Crystal record: Ag3Bi2PS6 (P-3m1)

This crystal was modelled from Ag3Bi2SbS6 (P3m1; itself made from AgBiS2 by substitution) by replacing Sb by P.

Method
Structure relaxed by PBE in the program VASP. Relaxed separately: the machine-learned potential PET-OMat-S.

Computing times, on virtual CPUs of a shared server
Method | k-points | One run
PBE (VASP) | 9×9×2 | 3 min on 1 CPU
PET-OMat-S | n/a | under 1 s on 1 CPU
One run is the wall time to compute the 12-atom cell from scratch, at fixed geometry with those k-points, plus any analysis of its bands, orbitals and charges, which differs between methods.

A machine-learned potential finds that this structure, once disturbed, distorts and gains at least 92 meV per atom. The density of states is a broadened average over interpolated bands, and can be 20% or more from the value at the Fermi level itself. The orbitals' densities at the program's own Fermi level add up to more than the PBE density of states. Two such values in three are over 10% too low, and some by half. The formation energy's elemental references include orthorhombic P and the S8 molecule.

Structure
The crystal is trigonal (P-3m1). Its primitive cell in fractional coordinates:
a, b, c = 3.903, 3.903, 19.034 Å; α, β, γ = 90°, 90°, 120°
S 0.6667 0.3333 0.5825
S 0 0 0.7509
S 0.3333 0.6667 0.9315
S 0 0 0.2346
S 0.6667 0.3333 0.0987
S 0.3333 0.6667 0.4018
Ag 0.3333 0.6667 0.6667
Ag 0.6667 0.3333 0.3152
Ag 0 0 0.0181
P 0.3333 0.6667 0.1667
Bi 0.6667 0.3333 0.8413
Bi 0 0 0.492

Properties
Formation energy (eV/atom): PBE gives −0.085, PET-OMat-S gives −0.086
Volume per atom (Å³): PBE gives 20.93, PET-OMat-S gives 20.98
Density of states within 0.4 eV of E_F (states/eV per atom): PBE gives 0.09

It has no band gap in PBE, and the states at the Fermi level are mainly S p and P p.

Stability
At 0 K, PET-OMat-S finds it unstable, with imaginary vibration at the zone centre (down to 247i cm⁻¹).